Relaxed structures: K2WO4

In K2WO4, one W atom in 4 was replaced by Nb, Mo or Ta. All runs used one cell of 28 atoms, in which the atoms and the lattice relaxed.

K2WO4 (P-1), relaxed in r2SCAN (VASP):
{"group": "P-1", "cell": {"a": 6.094, "b": 6.906, "c": 7.54, "alpha": 112.91, "beta": 90.04, "gamma": 116.18}, "sites": [["K", "2i", 0.1552, 0.3107, 0.7472], ["K", "2i", 0.4915, 0.9836, 0.7661], ["O", "2i", 0.0863, 0.1731, 0.3605], ["O", "2i", 0.0973, 0.7158, 0.9265], ["O", "2i", 0.3327, 0.6659, 0.3848], ["O", "2i", 0.3817, 0.2844, 0.0741], ["W", "2i", 0.1753, 0.3507, 0.2257]]}

Nb substituting for W in K2WO4 (P-1), 1 in 4, spin-polarized, relaxed in r2SCAN (VASP):
28
Lattice="6.1069 -3.0321 -0.0587 2.8796 3.1708 6.7866 -3.3685 -6.2074 6.7807" pbc="T T T"
W 1.304 0.057 1.512
K 3.335 -2.898 1.67
O 5.935 -2.738 2.431
O 2.738 -0.243 2.546
O -0.028 -2.909 4.17
O 2.928 -3.229 4.275
K 5.55 -3.119 4.996
K 3.535 0.046 5.127
K 3.423 -6.132 5.171
W 1.415 -3.072 5.225
O 1.34 -7.727 6.221
O 1.215 -4.517 6.256
O 1.47 -1.607 6.257
O 7.442 -1.429 6.385
O 4.254 -4.449 7.221
O 4.536 -1.536 7.237
O 3.986 1.799 7.214
O -1.766 -4.683 7.322
K 2.091 -6.149 8.337
W 4.304 -2.993 8.262
K 2.193 -0.083 8.413
K 0.097 -3.012 8.483
O 2.78 -2.832 9.194
O 5.718 -3.167 9.343
O 2.714 -6.054 10.974
O -0.342 -3.171 11.062
K 2.248 -3.054 11.829
Nb 4.238 -6.062 11.987

Nb substituting for W in K2WO4 (P-1), 1 in 4, spin-polarized, relaxed in PBEsol (VASP):
28
Lattice="6.1647 -3.0767 -0.0352 2.8628 3.0766 6.7541 -3.3122 -6.1743 6.8034" pbc="T T T"
W 1.388 0.016 1.533
K 3.413 -3.053 1.668
O 6.037 -3.034 2.454
O 2.841 0.002 2.582
O -0.007 -3.064 4.165
O 2.968 -3.097 4.288
K 5.61 -3.11 5.054
K 3.511 -6.159 5.177
W 1.438 -3.084 5.228
K 3.528 -0.021 5.172
O 7.545 -1.521 6.244
O 1.354 -7.726 6.281
O 1.344 -4.545 6.262
O 1.374 -1.626 6.266
O 4.382 -4.552 7.231
O -1.84 -4.697 7.3
O 4.387 -1.623 7.277
O 4.302 1.618 7.264
W 4.304 -3.105 8.286
K 2.192 -0.035 8.342
K 2.179 -6.142 8.351
K 0.12 -3.092 8.474
O 2.773 -3.125 9.222
O 5.743 -3.131 9.354
O 2.782 -6.191 10.95
O -0.274 -3.095 11.062
K 2.299 -3.074 11.835
Nb 4.322 -6.173 11.988

Mo substituting for W in K2WO4 (P-1), 1 in 4, relaxed in r2SCAN (VASP):
28
Lattice="6.1921 -3.0394 0.0057 2.9207 3.0396 6.7904 -3.275 -6.0857 6.7891" pbc="T T T"
W 1.437 0.002 1.533
K 3.445 -3.041 1.712
O 6.087 -3.034 2.453
O 2.871 0.001 2.612
O 0.05 -3.043 4.177
O 3.023 -3.042 4.342
K 5.669 -3.03 5.076
K 3.578 -6.094 5.203
K 3.577 0.007 5.205
W 1.482 -3.043 5.259
O 1.403 -7.681 6.291
O 1.398 -4.504 6.29
O 1.397 -1.584 6.291
O 7.592 -1.446 6.288
O -1.75 -4.624 7.29
O 4.435 -4.501 7.288
O 4.437 -1.584 7.294
O 4.442 1.583 7.291
W 4.351 -3.045 8.323
K 2.259 -6.084 8.386
K 2.257 0 8.379
K 0.165 -3.04 8.513
O 2.809 -3.048 9.239
O 5.785 -3.051 9.402
O 2.986 -6.078 10.986
O -0.26 -3.048 11.147
K 2.401 -3.06 11.865
Mo 4.404 -6.085 12.057

Ta substituting for W in K2WO4 (P-1), 1 in 4, spin-polarized, relaxed in r2SCAN (VASP):
28
Lattice="6.1543 -3.0602 -0.0732 2.8782 3.1833 6.821 -3.3368 -6.1173 6.7502" pbc="T T T"
W 1.332 0.02 1.517
K 3.365 -2.952 1.661
O 5.986 -2.864 2.399
O 2.776 -0.177 2.562
O -0.005 -2.971 4.165
O 2.963 -3.137 4.288
K 5.593 -3.023 4.991
K 3.479 -6.051 5.142
K 3.557 0.091 5.146
W 1.441 -3.004 5.227
O 1.328 -7.613 6.132
O 1.435 -1.506 6.211
O 1.302 -4.42 6.306
O 7.543 -1.381 6.391
O 4.354 -4.45 7.244
O 4.506 -1.528 7.225
O -1.779 -4.635 7.266
O 4.096 1.749 7.282
K 2.152 -6.13 8.296
W 4.338 -2.98 8.267
K 2.199 -0.055 8.421
K 0.121 -3.009 8.484
O 2.804 -2.871 9.191
O 5.759 -3.054 9.352
O 2.781 -6.13 10.935
O -0.287 -3.016 11.071
K 2.292 -2.852 11.836
Ta 4.309 -5.97 11.967

Ta substituting for W in K2WO4 (P-1), 1 in 4, spin-polarized, relaxed in PBEsol (VASP):
28
Lattice="6.1667 -3.0774 -0.0356 2.8659 3.0825 6.7593 -3.3132 -6.1747 6.8023" pbc="T T T"
W 1.388 0.018 1.532
K 3.413 -3.053 1.677
O 6.038 -3.031 2.451
O 2.839 0.007 2.585
O -0.004 -3.055 4.168
O 2.972 -3.101 4.295
K 5.617 -3.12 5.055
K 3.513 -6.153 5.179
W 1.441 -3.084 5.232
K 3.536 -0.023 5.174
O 7.546 -1.526 6.249
O 1.35 -7.728 6.288
O 1.341 -4.547 6.263
O 1.381 -1.628 6.273
O 4.38 -4.549 7.239
O -1.84 -4.698 7.294
O 4.401 -1.619 7.275
O 4.308 1.622 7.273
K 2.176 -6.144 8.348
W 4.308 -3.097 8.288
K 2.194 -0.033 8.348
K 0.12 -3.091 8.473
O 2.775 -3.102 9.222
O 5.745 -3.125 9.36
O 2.782 -6.183 10.938
O -0.266 -3.091 11.059
K 2.301 -3.066 11.836
Ta 4.319 -6.172 11.99
